KNaLi2Se2 (P4mm)

The starting structure is that of KLiTe (P4/nmm), with Te replaced by Se and half of the K replaced by Na in one ordered arrangement.

Structure relaxed by PBE in the program Quantum ESPRESSO. Also run on that structure: G0W0@PBE (VASP) and SCAN (GPAW). Relaxed separately: the machine-learned potential PET-OMat-S.

Computing times, on virtual CPUs of a shared server
Method | k-points | One run
PBE (Quantum ESPRESSO) | 6×6×4 | not given
SCAN (GPAW) | 6×6×4 | 81 s on 2 CPUs
PBE0@PBE (GPAW) | 3×3×2 | 26 s on 1 CPU
G0W0@PBE (VASP) | 3×3×2 | not given
PET-OMat-S | n/a | under 1 s on 1 CPU
One run is the wall time to compute the 6-atom cell from scratch, at fixed geometry with those k-points, plus any analysis of its bands, orbitals and charges, which differs between methods.

The G0W0@PBE gap is rough, as its k-mesh is coarse.

The crystal is tetragonal, P4mm (No. 99), with a = 4.369 Å, c = 7.196 Å. Its sites are Li 2c (0, 1/2, 0.997); Na 1b (1/2, 1/2, 0.673); K 1a (0, 0, 0.347); Se 1b (1/2, 1/2, 0.195), 1a (0, 0, 0.792).

Property | Method and value
Band gap (eV) | PBE gives 2.15, G0W0@PBE gives 3.65, SCAN gives 2.75
Formation energy (eV/atom) | PBE gives −1.181, PET-OMat-S gives −1.185
Volume per atom (Å³) | PBE gives 22.89, PET-OMat-S gives 22.96
Mean static permittivity | PBE gives 12.2
Bulk modulus (GPa) | PET-OMat-S gives 23
Harmonic-mean electron mass (m_e) | SCAN gives 0.289
Mean electronic permittivity | PBE gives 4.31
Shear modulus (GPa) | PET-OMat-S gives 13
Debye temperature from elasticity (K) | PET-OMat-S gives 252
Highest TO phonon at Γ (cm⁻¹) | PBE gives 377, PET-OMat-S gives 372

In PBE the gap is direct; the valence edge is mainly Se p.

At 0 K, PBE finds no imaginary vibration at the zone centre.